Relaxed structures: HfO2

Films of HfO2 with (001) faces were cut to different thicknesses. Each has the bulk's composition, and bare surfaces. The in-plane lattice was held at the bulk's, and all atoms relaxed.

The (001) surface of HfO2 (P42/mnm), 9.6 Å film, relaxed in PBEsol:
18
Lattice="4.8302 0 0 0 4.8302 0 0 0 21.0242" pbc="T T F"
O 1.386 1.386 6.46
O 3.444 3.444 6.46
Hf 0 0 6.822
Hf 2.415 2.415 7.808
O 3.87 0.96 8.184
O 0.96 3.87 8.184
O 1.456 1.456 9.63
O 3.374 3.374 9.63
Hf 0 0 9.933
Hf 2.415 2.415 11.091
O 3.871 0.959 11.394
O 0.959 3.871 11.394
O 1.455 1.455 12.84
O 3.376 3.376 12.84
Hf 0 0 13.217
Hf 2.415 2.415 14.203
O 3.801 1.029 14.564
O 1.029 3.801 14.564
